Relaxed structures: ZrAgAl

One point defect at a time was put into ZrAgAl: Zr-on-Al antisite; Ag vacancy (next to 6 Al and 3 Zr); Ag interstitial. The perfect cell has 27 atoms. Its lattice was held, and the atoms relaxed.

ZrAgAl (P31m), relaxed in r2SCAN:
{"group": "P31m", "cell": {"a": 6.795, "c": 4.21}, "sites": [["Ag", "1a", 0, 0, 0.0001], ["Ag", "2b", "1/3", "2/3", 0.5], ["Al", "3c", 0, 0.7547, 0.5001], ["Zr", "3c", 0, 0.4242, 0.9999]]}

ZrAgAl (started in P31m), relaxed in PBEsol:
{"group": "P-62m", "cell": {"a": 6.759, "c": 4.165}, "sites": [["Ag", "1b", 0, 0, 0.5], ["Ag", "2c", "1/3", "2/3", 0], ["Al", "3f", 0, 0.2469, 0], ["Zr", "3g", 0, 0.5768, 0.5]]}

A neutral Zr-on-Al antisite in ZrAgAl (P31m), 27-atom cell, relaxed in r2SCAN:
27
Lattice="6.7947 0 4.2095 -3.3974 5.8844 4.2095 -3.3974 -5.8844 4.2095" pbc="T T T"
Al 0.796 -1.478 2.136
Al 0.796 1.478 2.136
Zr -1.445 -2.474 4.193
Ag -0.073 0 4.187
Zr -1.445 2.474 4.193
Zr 2.777 0 4.273
Al 5.127 0 6.22
Ag -0.103 -3.83 6.338
Ag 3.396 -1.988 6.294
Ag -3.4 -1.93 6.315
Al 0.852 -1.43 6.289
Al -1.64 0 6.337
Al 0.852 1.43 6.289
Ag -3.4 1.93 6.315
Ag 3.396 1.988 6.294
Ag -0.103 3.83 6.338
Zr 2.002 -3.406 8.444
Zr -1.458 -2.449 8.415
Zr -3.869 0 8.388
Ag 0.103 0 8.379
Zr 2.94 0 8.383
Zr -1.458 2.449 8.415
Zr 2.002 3.406 8.444
Ag -6.64 0 8.484
Al 0.858 -1.44 10.513
Al 0.858 1.44 10.513
Zr -1.722 0 10.59

A neutral Zr-on-Al antisite in ZrAgAl (P31m), 27-atom cell, relaxed in PBEsol:
27
Lattice="6.7591 0 4.1653 -3.3796 5.8536 4.1653 -3.3796 -5.8536 4.1653" pbc="T T T"
Al 0.791 -1.479 2.118
Al 0.791 1.479 2.118
Zr -1.44 -2.461 4.146
Ag -0.081 0 4.144
Zr -1.44 2.461 4.146
Zr 2.755 0 4.213
Al 5.089 0 6.139
Ag 3.383 -1.974 6.22
Al 0.855 -1.429 6.221
Al 0.855 1.429 6.221
Ag 3.383 1.974 6.22
Ag -0.11 -3.803 6.28
Ag -3.378 -1.918 6.25
Al -1.639 0 6.278
Ag -3.378 1.918 6.25
Ag -0.11 3.803 6.28
Zr 1.999 -3.393 8.344
Zr -1.451 -2.418 8.343
Zr -3.852 0 8.316
Ag 0.111 0 8.294
Zr 2.933 0 8.292
Zr -1.451 2.418 8.343
Zr 1.999 3.393 8.344
Ag -6.603 0 8.39
Al 0.856 -1.44 10.4
Al 0.856 1.44 10.4
Zr -1.726 0 10.482

A neutral Ag vacancy (next to 6 Al and 3 Zr) in ZrAgAl (P31m), 27-atom cell, relaxed in r2SCAN:
{"group": "R3m", "cell": {"a": 11.769, "c": 12.629}, "sites": [["Ag", "3a", 0, 0, 0.335], ["Ag", "3a", 0, 0, 0.6664], ["Ag", "18c", 0.0017, 0.3348, 0.8333], ["Al", "9b", 0.0798, 0.1595, 0.1619], ["Al", "9b", 0.0808, 0.1616, 0.8352], ["Al", "9b", 0.0829, 0.1658, 0.5028], ["Zr", "9b", 0.1927, 0.3855, 0.3347], ["Zr", "9b", 0.1933, 0.3865, 0.0004], ["Zr", "9b", 0.2061, 0.4123, 0.6646]]}

A neutral Ag vacancy (next to 6 Al and 3 Zr) in ZrAgAl (P31m), 27-atom cell, relaxed in PBEsol:
{"group": "R3m", "cell": {"a": 11.707, "c": 12.496}, "sites": [["Ag", "3a", 0, 0, 0.335], ["Ag", "3a", 0, 0, 0.6667], ["Ag", "18c", 0.0018, 0.3349, 0.8332], ["Al", "9b", 0.0801, 0.1603, 0.1612], ["Al", "9b", 0.0813, 0.1626, 0.8357], ["Al", "9b", 0.0835, 0.167, 0.5031], ["Zr", "9b", 0.1929, 0.3858, 0.3347], ["Zr", "9b", 0.1935, 0.3871, 0.0003], ["Zr", "9b", 0.2057, 0.4115, 0.6646]]}

A neutral Ag interstitial in ZrAgAl (P31m), 27-atom cell, relaxed in r2SCAN:
28
Lattice="6.7947 0 4.2095 -3.3974 5.8844 4.2095 -3.3974 -5.8844 4.2095" pbc="T T T"
Al 0.622 1.077 2.263
Zr -0.674 -1.167 3.953
Zr 2.762 -0.269 3.971
Zr -1.614 2.257 3.971
Ag -2.02 -3.498 4.216
Ag 0.621 1.076 5.116
Al 4.873 0.208 6.063
Al -2.256 4.325 6.063
Ag -0.124 -3.988 6.175
Ag -3.392 -2.102 6.175
Ag 3.049 2.001 6.19
Ag 0.209 3.641 6.19
Al 0.953 -1.364 6.338
Al -1.658 0.143 6.338
Ag 3.495 -1.973 6.389
Ag -3.457 2.04 6.389
Al 0.905 1.568 7.467
Zr -1.495 -2.59 8.057
Zr 1.762 -3.447 8.317
Zr -3.866 -0.198 8.317
Ag -0.183 -0.317 8.487
Zr 2.945 -0.097 8.51
Zr -1.556 2.502 8.51
Zr 2.12 3.672 8.584
Al 0.8 1.385 10.245
Al 0.846 -1.526 10.486
Al -1.744 -0.03 10.486
Ag 0.036 0.062 12.475

A neutral Ag interstitial in ZrAgAl (P31m), 27-atom cell, relaxed in PBEsol:
28
Lattice="6.7591 0 4.1653 -3.3796 5.8536 4.1653 -3.3796 -5.8536 4.1653" pbc="T T T"
Al 0.623 1.08 2.253
Zr -0.672 -1.164 3.902
Zr 2.741 -0.287 3.936
Zr -1.619 2.23 3.936
Ag -2.007 -3.477 4.18
Ag 0.615 1.065 5.058
Al 4.841 0.208 5.989
Al -2.24 4.296 5.989
Ag -0.123 -3.969 6.117
Ag -3.375 -2.091 6.117
Ag 3.032 1.99 6.116
Ag 0.208 3.621 6.116
Ag 3.483 -1.968 6.323
Al 0.954 -1.366 6.266
Al -1.66 0.143 6.266
Ag -3.446 2.033 6.323
Al 0.909 1.574 7.398
Zr -1.485 -2.572 7.975
Zr 1.758 -3.424 8.229
Zr -3.844 -0.19 8.229
Ag -0.179 -0.31 8.398
Zr 2.935 -0.1 8.413
Zr -1.554 2.491 8.413
Zr 2.115 3.663 8.49
Al 0.802 1.389 10.141
Al 0.846 -1.528 10.385
Al -1.746 -0.031 10.385
Ag 0.04 0.069 12.347
